Relaxed structures: Fe3O4

In Fe3O4 at 8 GPa, every Fe atom was replaced by Cr or Mn. Each began in the structure of Fe3O4, and the atoms and the lattice relaxed at 8 GPa within its symmetry.

Cr3O4 (Fd-3m), at 8 GPa, spin-polarized, relaxed in PBEsol (VASP):
{"group": "Fd-3m", "origin": 2, "cell": {"a": 8.199}, "sites": [["Cr", "8b", 0.125, 0.125, 0.625], ["Cr", "16c", 0, 0, 0], ["O", "32e", 0.0113, 0.0113, 0.2387]]}

Mn3O4 (Fd-3m), at 8 GPa, spin-polarized, relaxed in PBEsol (VASP):
{"group": "Fd-3m", "origin": 2, "cell": {"a": 8.081}, "sites": [["Mn", "8b", 0.125, 0.125, 0.625], ["Mn", "16c", 0, 0, 0], ["O", "32e", 0.0119, 0.0119, 0.2381]]}
